Relaxed structures: ZrTiN2

In ZrTiN2, every Ti atom was replaced by V or Hf. Each began in the structure of ZrTiN2, and the atoms and the lattice relaxed within its symmetry.

ZrTiN2 (R-3m), relaxed in PBEsol (VASP):
{"group": "R-3m", "cell": {"a": 3.108, "c": 15.168}, "sites": [["N", "6c", 0, 0, 0.2558], ["Ti", "3a", 0, 0, 0], ["Zr", "3b", 0, 0, 0.5]]}

ZrVN2 (R-3m), unstable to distortion according to a learned potential, relaxed in PBEsol (VASP):
{"group": "R-3m", "cell": {"a": 3.091, "c": 14.676}, "sites": [["N", "6c", 0, 0, 0.2568], ["V", "3a", 0, 0, 0], ["Zr", "3b", 0, 0, 0.5]]}

ZrVN2 (R-3m), unstable to distortion according to a learned potential, relaxed in LDA (Quantum ESPRESSO):
{"group": "R-3m", "cell": {"a": 3.066, "c": 14.584}, "sites": [["N", "6c", 0, 0, 0.2572], ["V", "3a", 0, 0, 0], ["Zr", "3b", 0, 0, 0.5]]}

ZrHfN2 (R-3m), relaxed in PBEsol (VASP):
{"group": "R-3m", "cell": {"a": 3.192, "c": 15.738}, "sites": [["Hf", "3a", 0, 0, 0], ["N", "6c", 0, 0, 0.2535], ["Zr", "3b", 0, 0, 0.5]]}

ZrHfN2 (R-3m), relaxed in LDA (Quantum ESPRESSO):
{"group": "R-3m", "cell": {"a": 3.173, "c": 15.636}, "sites": [["Hf", "3a", 0, 0, 0], ["N", "6c", 0, 0, 0.2532], ["Zr", "3b", 0, 0, 0.5]]}

ZrHfN2 (R-3m), held on the lattice of ZrTiN2, relaxed in PBEsol (VASP):
{"group": "R-3m", "cell": {"a": 3.108, "c": 15.168}, "sites": [["Hf", "3a", 0, 0, 0], ["N", "6c", 0, 0, 0.2528], ["Zr", "3b", 0, 0, 0.5]]}

ZrHfN2 (R-3m), held on the lattice of ZrTiN2, relaxed in LDA (Quantum ESPRESSO):
{"group": "R-3m", "cell": {"a": 3.085, "c": 15.065}, "sites": [["Hf", "3a", 0, 0, 0], ["N", "6c", 0, 0, 0.2525], ["Zr", "3b", 0, 0, 0.5]]}
